Pb4SbBr5 (C2/m)

Pb4SbBr5 was built from Ba4SbBr5 (C2/m) by replacing Ba by Pb.

How was it computed?
HSE06: hybrid DFT (our DFT code), gave the structure
r2SCAN: meta-GGA DFT (our DFT code), relaxed for itself
DD-RSH-CAM+SOC: dielectric-dependent hybrid DFT (our DFT code), at the HSE06 geometry

Computing times, on virtual CPUs of a shared AMD EPYC server
Method | k-points | One run
HSE06 (our DFT code) | 5×3×5 | 67 s on 4 CPUs
r2SCAN (our DFT code) | 5×3×5 | 73 s on 1 CPU
MGGAC (VASP) | 5×3×5 | not given
GLLB-SC (GPAW) | 5×3×5 | not given
DD-RSH-CAM+SOC (our DFT code) | 3×2×3 | 3.9 min on 4 CPUs
One run is the wall time to compute the 10-atom cell from scratch, at fixed geometry with those k-points, plus any analysis of its bands, orbitals and charges, which differs between methods. One run of DD-RSH-CAM+SOC (our DFT code) leaves out the run for its permittivity.

An atom moved by 1.1 Å as the cell relaxed, so its bonds may not be those that it was built with. The cell's proportions changed by 35% as it relaxed. The formation energy's elemental references include the Br2 molecule. DD-RSH-CAM is a range-separated dielectric-dependent hybrid on PBE, with full exact exchange at short range and a share 1/ε∞ at long range. Its range is here the published mean, and isn't fitted. By the cell's electronic permittivity in r2SCAN, 1/ε∞ is 13.8%.

Where are the atoms?
The crystal is monoclinic (C2/m). Its primitive cell in POSCAR format:
Pb4SbBr5
1.0
0 4.5328 0
-3.6818 0 8.1876
11.013 -2.2664 -1.458
Br Sb Pb
5 1 4
Direct
0 0.5 0
0.338 0.021 0.6761
0.662 0.979 0.3239
0.3376 0.5593 0.6753
0.6624 0.4407 0.3247
0 0 0
0.1634 0.2075 0.3268
0.8366 0.7925 0.6732
0.4987 0.2448 0.9974
0.5013 0.7552 0.0026

What does the calculation predict?
Property | HSE06 | r2SCAN | DD-RSH-CAM+SOC
Band gap (eV) | 1.50 | 1.23 | 0.94
Formation energy (eV/atom) | −0.791 | −0.899 | n/a
Volume per atom (Å³) | 38.44 | 37.12 | n/a
Harmonic-mean electron mass (m_e) | 0.221 | 0.204 | n/a
Harmonic-mean hole mass (m_e) | 0.24 | 0.24 | n/a

In HSE06 the gap is nearly direct. PBEsol in our DFT code disagrees on the harmonic-mean electron mass, giving 0.425 m_e. GLLB-SC in the program GPAW disagrees on the band gap, giving 1.88 eV.

What is known of its stability?
At 0 K, PBEsol in our DFT code finds no imaginary vibration at the zone centre.